Relaxed structures: Ti2O

Shear strain was applied to Ti2O between [11-20] and [1-100]. The strain is the decrease of the right angle between them, in hundredths of a radian. Only the atoms relaxed in the strained cells.

Ti2O (P-3m1), relaxed in rVV10 (VASP):
{"group": "P-3m1", "cell": {"a": 2.981, "c": 4.85}, "sites": [["O", "1a", 0, 0, 0], ["Ti", "2d", "1/3", "2/3", 0.2696]]}

Ti2O (P-3m1), +1.5% shear strain between [11-20] and [1-100], relaxed in r2SCAN (our DFT code):
{"group": "P-1", "cell": {"a": 2.934, "b": 2.953, "c": 4.809, "alpha": 90.0, "beta": 90.0, "gamma": 119.35}, "sites": [["O", "1a", 0, 0, 0], ["Ti", "2i", 0.3334, 0.6686, 0.7313]]}

Ti2O (P-3m1), +1.5% shear strain between [11-20] and [1-100], relaxed in PBEsol (our DFT code):
{"group": "P-1", "cell": {"a": 2.934, "b": 2.953, "c": 4.724, "alpha": 90.0, "beta": 90.0, "gamma": 119.35}, "sites": [["O", "1a", 0, 0, 0], ["Ti", "2i", 0.3334, 0.6678, 0.7372]]}

Ti2O (P-3m1), +1.5% shear strain between [11-20] and [1-100], relaxed in rVV10 (VASP):
{"group": "P-1", "cell": {"a": 2.962, "b": 2.981, "c": 4.85, "alpha": 90.0, "beta": 90.0, "gamma": 119.35}, "sites": [["O", "1a", 0, 0, 0], ["Ti", "2i", 0.3334, 0.6686, 0.7303]]}

Ti2O (P-3m1), +1.5% shear strain between [11-20] and [1-100], relaxed in BEEF-vdW (VASP):
{"group": "P-1", "cell": {"a": 2.954, "b": 2.973, "c": 4.847, "alpha": 90.0, "beta": 90.0, "gamma": 119.35}, "sites": [["O", "1a", 0, 0, 0], ["Ti", "2i", 0.3335, 0.6687, 0.7296]]}

Ti2O (P-3m1), +1.5% shear strain between [11-20] and [1-100], relaxed in HSE06 (our DFT code):
{"group": "P-1", "cell": {"a": 2.915, "b": 2.934, "c": 4.794, "alpha": 90.0, "beta": 90.0, "gamma": 119.35}, "sites": [["O", "1a", 0, 0, 0], ["Ti", "2i", 0.3334, 0.6687, 0.7291]]}

Ti2O (P-3m1), +1.5% shear strain between [11-20] and [1-100], relaxed in HSE12s (our DFT code):
{"group": "P-1", "cell": {"a": 2.904, "b": 2.923, "c": 4.784, "alpha": 90.0, "beta": 90.0, "gamma": 119.35}, "sites": [["O", "1a", 0, 0, 0], ["Ti", "2i", 0.3334, 0.6687, 0.7293]]}

Ti2O (P-3m1), +3% shear strain between [11-20] and [1-100], relaxed in r2SCAN (our DFT code):
{"group": "P-1", "cell": {"a": 2.915, "b": 2.953, "c": 4.809, "alpha": 90.0, "beta": 90.0, "gamma": 118.71}, "sites": [["O", "1a", 0, 0, 0], ["Ti", "2i", 0.3337, 0.6706, 0.7311]]}

Ti2O (P-3m1), +3% shear strain between [11-20] and [1-100], relaxed in PBEsol (our DFT code):
{"group": "P-1", "cell": {"a": 2.915, "b": 2.953, "c": 4.724, "alpha": 90.0, "beta": 90.0, "gamma": 118.71}, "sites": [["O", "1a", 0, 0, 0], ["Ti", "2i", 0.3337, 0.6691, 0.7371]]}

Ti2O (P-3m1), +3% shear strain between [11-20] and [1-100], relaxed in rVV10 (VASP):
{"group": "P-1", "cell": {"a": 2.943, "b": 2.982, "c": 4.85, "alpha": 90.0, "beta": 90.0, "gamma": 118.71}, "sites": [["O", "1a", 0, 0, 0], ["Ti", "2i", 0.3336, 0.6706, 0.7302]]}

Ti2O (P-3m1), +3% shear strain between [11-20] and [1-100], relaxed in BEEF-vdW (VASP):
{"group": "P-1", "cell": {"a": 2.935, "b": 2.974, "c": 4.847, "alpha": 90.0, "beta": 90.0, "gamma": 118.71}, "sites": [["O", "1a", 0, 0, 0], ["Ti", "2i", 0.3337, 0.6708, 0.7295]]}

Ti2O (P-3m1), +3% shear strain between [11-20] and [1-100], relaxed in HSE06 (our DFT code):
{"group": "P-1", "cell": {"a": 2.896, "b": 2.934, "c": 4.794, "alpha": 90.0, "beta": 90.0, "gamma": 118.71}, "sites": [["O", "1a", 0, 0, 0], ["Ti", "2i", 0.3336, 0.6709, 0.7289]]}

Ti2O (P-3m1), +3% shear strain between [11-20] and [1-100], relaxed in HSE12s (our DFT code):
{"group": "P-1", "cell": {"a": 2.885, "b": 2.923, "c": 4.784, "alpha": 90.0, "beta": 90.0, "gamma": 118.71}, "sites": [["O", "1a", 0, 0, 0], ["Ti", "2i", 0.3336, 0.6709, 0.7291]]}

Ti2O (P-3m1), +4.5% shear strain between [11-20] and [1-100], relaxed in r2SCAN (our DFT code):
{"group": "P-1", "cell": {"a": 2.896, "b": 2.954, "c": 4.809, "alpha": 90.0, "beta": 90.0, "gamma": 118.05}, "sites": [["O", "1a", 0, 0, 0], ["Ti", "2i", 0.334, 0.6726, 0.7308]]}

Ti2O (P-3m1), +4.5% shear strain between [11-20] and [1-100], relaxed in PBEsol (our DFT code):
{"group": "P-1", "cell": {"a": 2.896, "b": 2.954, "c": 4.724, "alpha": 90.0, "beta": 90.0, "gamma": 118.05}, "sites": [["O", "1a", 0, 0, 0], ["Ti", "2i", 0.3341, 0.6706, 0.7369]]}

Ti2O (P-3m1), +4.5% shear strain between [11-20] and [1-100], relaxed in rVV10 (VASP):
{"group": "P-1", "cell": {"a": 2.923, "b": 2.982, "c": 4.85, "alpha": 90.0, "beta": 90.0, "gamma": 118.05}, "sites": [["O", "1a", 0, 0, 0], ["Ti", "2i", 0.334, 0.6726, 0.7299]]}

Ti2O (P-3m1), +4.5% shear strain between [11-20] and [1-100], relaxed in BEEF-vdW (VASP):
{"group": "P-1", "cell": {"a": 2.916, "b": 2.974, "c": 4.847, "alpha": 90.0, "beta": 90.0, "gamma": 118.05}, "sites": [["O", "1a", 0, 0, 0], ["Ti", "2i", 0.3341, 0.6729, 0.7292]]}

Ti2O (P-3m1), +4.5% shear strain between [11-20] and [1-100], relaxed in HSE06 (our DFT code):
{"group": "P-1", "cell": {"a": 2.877, "b": 2.935, "c": 4.794, "alpha": 90.0, "beta": 90.0, "gamma": 118.05}, "sites": [["O", "1a", 0, 0, 0], ["Ti", "2i", 0.3339, 0.673, 0.7286]]}

Ti2O (P-3m1), +4.5% shear strain between [11-20] and [1-100], relaxed in HSE12s (our DFT code):
{"group": "P-1", "cell": {"a": 2.866, "b": 2.924, "c": 4.784, "alpha": 90.0, "beta": 90.0, "gamma": 118.05}, "sites": [["O", "1a", 0, 0, 0], ["Ti", "2i", 0.3339, 0.673, 0.7288]]}

Ti2O (P-3m1), +4.5% shear strain between [11-20] and [1-100], relaxed in LDA (SIESTA):
{"group": "P-1", "cell": {"a": 2.874, "b": 2.932, "c": 4.676, "alpha": 90.0, "beta": 90.0, "gamma": 118.05}, "sites": [["O", "1a", 0, 0, 0], ["Ti", "2i", 0.3337, 0.669, 0.7379]]}
